Relaxed structures: AlB2N2P

In AlB2N2P, every Al atom was replaced by Ga or In. Each began in the structure of AlB2N2P, and the atoms and the lattice relaxed within its symmetry.

AlB2N2P (P3m1), unstable to distortion according to a learned potential, relaxed in LDA (Quantum ESPRESSO):
{"group": "P3m1", "cell": {"a": 2.948, "c": 7.387}, "sites": [["Al", "1b", "1/3", "2/3", 0.2943], ["B", "1a", 0, 0, 0.9972], ["B", "1c", "2/3", "1/3", 0.7171], ["N", "1a", 0, 0, 0.2019], ["N", "1c", "2/3", "1/3", 0.927], ["P", "1b", "1/3", "2/3", 0.6126]]}

AlB2N2P (P3m1), unstable to distortion according to a learned potential, relaxed in SCAN (VASP):
{"group": "P3m1", "cell": {"a": 2.982, "c": 7.411}, "sites": [["Al", "1b", "1/3", "2/3", 0.2936], ["B", "1a", 0, 0, 0.9979], ["B", "1c", "2/3", "1/3", 0.7156], ["N", "1a", 0, 0, 0.203], ["N", "1c", "2/3", "1/3", 0.927], ["P", "1b", "1/3", "2/3", 0.6129]]}

GaB2N2P (P3m1), unstable to distortion according to a learned potential, relaxed in SCAN (VASP):
{"group": "P3m1", "cell": {"a": 3.012, "c": 7.424}, "sites": [["B", "1a", 0, 0, 0.9971], ["B", "1c", "2/3", "1/3", 0.7145], ["Ga", "1b", "1/3", "2/3", 0.3012], ["N", "1a", 0, 0, 0.1977], ["N", "1c", "2/3", "1/3", 0.9249], ["P", "1b", "1/3", "2/3", 0.6145]]}

InB2N2P (P3m1), unstable to distortion according to a learned potential, relaxed in LDA (Quantum ESPRESSO):
{"group": "P3m1", "cell": {"a": 3.092, "c": 7.743}, "sites": [["B", "1a", 0, 0, 0.9912], ["B", "1c", "2/3", "1/3", 0.7213], ["In", "1b", "1/3", "2/3", 0.3102], ["N", "1a", 0, 0, 0.1777], ["N", "1c", "2/3", "1/3", 0.9197], ["P", "1b", "1/3", "2/3", 0.6299]]}

InB2N2P (P3m1), unstable to distortion according to a learned potential, relaxed in SCAN (VASP):
{"group": "P3m1", "cell": {"a": 3.136, "c": 7.784}, "sites": [["B", "1a", 0, 0, 0.993], ["B", "1c", "2/3", "1/3", 0.7202], ["In", "1b", "1/3", "2/3", 0.3095], ["N", "1a", 0, 0, 0.1784], ["N", "1c", "2/3", "1/3", 0.9189], ["P", "1b", "1/3", "2/3", 0.63]]}

GaB2N2P (P3m1), held on the lattice of AlB2N2P, relaxed in LDA (Quantum ESPRESSO):
{"group": "P3m1", "cell": {"a": 2.948, "c": 7.385}, "sites": [["B", "1a", 0, 0, 0.9955], ["B", "1c", "2/3", "1/3", 0.7159], ["Ga", "1b", "1/3", "2/3", 0.3026], ["N", "1a", 0, 0, 0.197], ["N", "1c", "2/3", "1/3", 0.9253], ["P", "1b", "1/3", "2/3", 0.6137]]}

GaB2N2P (P3m1), held on the lattice of AlB2N2P, relaxed in SCAN (VASP):
{"group": "P3m1", "cell": {"a": 2.982, "c": 7.409}, "sites": [["B", "1a", 0, 0, 0.9966], ["B", "1c", "2/3", "1/3", 0.7146], ["Ga", "1b", "1/3", "2/3", 0.3024], ["N", "1a", 0, 0, 0.1974], ["N", "1c", "2/3", "1/3", 0.9249], ["P", "1b", "1/3", "2/3", 0.6141]]}
